Crystal record: Mg2NiGa3 (R-3m)

This crystal was derived from Mg2RuGa3 (R-3m) by replacing Ru by Mn, then replacing Mn by Ni.

The geometry is from r2SCAN (our DFT code, 500 eV cutoff) under symmetry constraints. Single-point runs followed with the hybrid HSE06 (our DFT code). Values from PBEsol (our DFT code) and the machine-learned potential SevenNet-l3i5 follow a separate relaxation.

Computing times, on virtual CPUs of a shared AMD EPYC server
Method | k-points | One run
r2SCAN (our DFT code) | 7×7×7 | 83 s on 1 CPU
r2SCAN (GPAW) | 7×7×7 | not given
PBEsol (our DFT code) | 7×7×7 | 53 s on 1 CPU
r2SCAN+rVV10 (our DFT code) | 7×7×7 | 54 s on 1 CPU
HSE06 (our DFT code) | 7×7×7 | 94 s on 12 CPUs
SevenNet-l3i5 | n/a | under 1 s on 1 CPU
PBEsol+DMFT (w2dynamics) | 10×10×10 | not given
One run is the wall time to compute the 12-atom cell from scratch, at fixed geometry with those k-points, plus any analysis of its bands, orbitals and charges, which differs between methods. DMFT's k-points and times are for primitive cells, which can have fewer atoms, and one run covers its bands and all the iterations of its loop.

The properties listed below are for a state with no moment on Ni. HSE06 tends to make a metal's bands too wide and its moments too large, so a GGA is often nearer to measurement. The density of states is a broadened average over interpolated bands, and can be 20% or more from the value at the Fermi level itself.

The crystal is trigonal, R-3m (No. 166, hexagonal axes), with a = 5.249 Å, c = 12.019 Å. Its sites are Mg 6c (0, 0, 0.3719); Ga 9d (0, 1/2, 1/2); Ni 3a (0, 0, 0).

At 0 K, PBEsol finds no imaginary vibration at the zone centre.

Method | Formation energy (eV/atom) | Volume per atom (Å³) | Bulk modulus (GPa) | Density of states within 0.4 eV of E_F (states/eV per atom)
r2SCAN | −0.227 | 15.93 | n/a | 0.33
HSE06 | n/a | n/a | n/a | 0.28
PBEsol | −0.247 | 15.89 | 82 | 0.36
SevenNet-l3i5 | −0.256 | 16.30 | 82 | n/a

It has no band gap in r2SCAN, and the states at the Fermi level are mainly Ga p and Ni d. It has none in HSE06 either. Dynamical mean-field theory (PBEsol+DMFT in w2dynamics; U = 8.5 eV and J = 0.93 eV on Ni d) describes the paramagnet at 600 K. Such results depend on U and J. The paramagnet is a Fermi liquid. It has a mass enhancement of 1.1 and no large unscreened d moment.